Relaxed structures: TaNb3N4

A uniaxial stress strained TaNb3N4 along [0001]. Positive strain is tensile. The atoms and the rest of the lattice relaxed, so that the only stress is the imposed one.

TaNb3N4 (P-6m2), relaxed in PBEsol (Quantum ESPRESSO):
{"group": "P-6m2", "cell": {"a": 5.863, "c": 2.859}, "sites": [["N", "1a", 0, 0, 0], ["N", "3j", 0.5019, 0.0038, 0], ["Nb", "3k", 0.1662, 0.3325, 0.5], ["Ta", "1f", "2/3", "1/3", 0.5]]}

TaNb3N4 (P-6m2), -1.5% uniaxial strain along [0001], relaxed in PBEsol (Quantum ESPRESSO):
{"group": "P-6m2", "cell": {"a": 5.879, "c": 2.816}, "sites": [["N", "1a", 0, 0, 0], ["N", "3j", 0.5019, 0.0038, 0], ["Nb", "3k", 0.1662, 0.3325, 0.5], ["Ta", "1f", "2/3", "1/3", 0.5]]}

TaNb3N4 (P-6m2), -0.75% uniaxial strain along [0001], relaxed in PBEsol (Quantum ESPRESSO):
{"group": "P-6m2", "cell": {"a": 5.871, "c": 2.838}, "sites": [["N", "1a", 0, 0, 0], ["N", "3j", 0.5019, 0.0038, 0], ["Nb", "3k", 0.1663, 0.3325, 0.5], ["Ta", "1f", "2/3", "1/3", 0.5]]}

TaNb3N4 (P-6m2), +0.75% uniaxial strain along [0001], relaxed in PBEsol (Quantum ESPRESSO):
{"group": "P-6m2", "cell": {"a": 5.855, "c": 2.881}, "sites": [["N", "1a", 0, 0, 0], ["N", "3j", 0.5019, 0.0038, 0], ["Nb", "3k", 0.1663, 0.3325, 0.5], ["Ta", "1f", "2/3", "1/3", 0.5]]}

TaNb3N4 (P-6m2), +1.5% uniaxial strain along [0001], relaxed in PBEsol (Quantum ESPRESSO):
{"group": "P-6m2", "cell": {"a": 5.847, "c": 2.902}, "sites": [["N", "1a", 0, 0, 0], ["N", "3j", 0.5019, 0.0037, 0], ["Nb", "3k", 0.1663, 0.3325, 0.5], ["Ta", "1f", "2/3", "1/3", 0.5]]}

TaNb3N4 (P-6m2), +1.5% uniaxial strain along [0001], other dimensions held, relaxed in PBEsol (Quantum ESPRESSO):
{"group": "P-6m2", "cell": {"a": 5.863, "c": 2.902}, "sites": [["N", "1a", 0, 0, 0], ["N", "3j", 0.5019, 0.0038, 0], ["Nb", "3k", 0.1662, 0.3325, 0.5], ["Ta", "1f", "2/3", "1/3", 0.5]]}
